Relaxed structures: Pb2HgSnTeSe3

Hydrostatic pressure was applied to Pb2HgSnTeSe3. The atoms and the lattice relaxed at each pressure.

Pb2HgSnTeSe3 (Pm), unstable to distortion according to a learned potential, relaxed in r2SCAN (VASP):
{"group": "Pm", "cell": {"a": 7.662, "b": 4.292, "c": 7.685, "beta": 112.17}, "sites": [["Hg", "1b", 0.9671, 0.5, 0.5319], ["Pb", "1a", 0.999, 0, 0.0128], ["Pb", "1b", 0.5109, 0.5, 0.0237], ["Se", "1a", 0.7759, 0, 0.2552], ["Se", "1b", 0.267, 0.5, 0.2347], ["Se", "1b", 0.7372, 0.5, 0.7367], ["Sn", "1a", 0.502, 0, 0.4948], ["Te", "1a", 0.2409, 0, 0.7101]]}

Pb2HgSnTeSe3 (Pm), at 1.5 GPa, relaxed in r2SCAN (VASP):
{"group": "Pm", "cell": {"a": 7.547, "b": 4.249, "c": 7.577, "beta": 111.76}, "sites": [["Hg", "1b", 0.5192, 0.5, 0.9655], ["Pb", "1a", 0.01, 0, 0.9999], ["Pb", "1b", 0.0177, 0.5, 0.5076], ["Se", "1a", 0.2582, 0, 0.774], ["Se", "1b", 0.2429, 0.5, 0.2674], ["Se", "1b", 0.7429, 0.5, 0.7409], ["Sn", "1a", 0.4944, 0, 0.5042], ["Te", "1a", 0.7149, 0, 0.2405]]}

Pb2HgSnTeSe3 (Pm), at 3 GPa, relaxed in r2SCAN (VASP):
{"group": "Pm", "cell": {"a": 7.457, "b": 4.217, "c": 7.49, "beta": 111.45}, "sites": [["Hg", "1b", 0.5126, 0.5, 0.9687], ["Pb", "1a", 0.0084, 0, 0.0002], ["Pb", "1b", 0.0157, 0.5, 0.507], ["Se", "1a", 0.2595, 0, 0.7715], ["Se", "1b", 0.2473, 0.5, 0.265], ["Se", "1b", 0.7442, 0.5, 0.7413], ["Sn", "1a", 0.494, 0, 0.5059], ["Te", "1a", 0.7181, 0, 0.2403]]}

Pb2HgSnTeSe3 (Pm), at 6 GPa, relaxed in r2SCAN (VASP):
{"group": "Pm", "cell": {"a": 7.301, "b": 4.16, "c": 7.344, "beta": 110.68}, "sites": [["Hg", "1b", 0.9912, 0.5, 0.4885], ["Pb", "1a", 0.9962, 0, 0.0078], ["Pb", "1b", 0.5109, 0.5, 0.0096], ["Se", "1a", 0.7599, 0, 0.2688], ["Se", "1b", 0.2581, 0.5, 0.2535], ["Se", "1b", 0.7411, 0.5, 0.7425], ["Sn", "1a", 0.5073, 0, 0.4974], ["Te", "1a", 0.2353, 0, 0.7319]]}
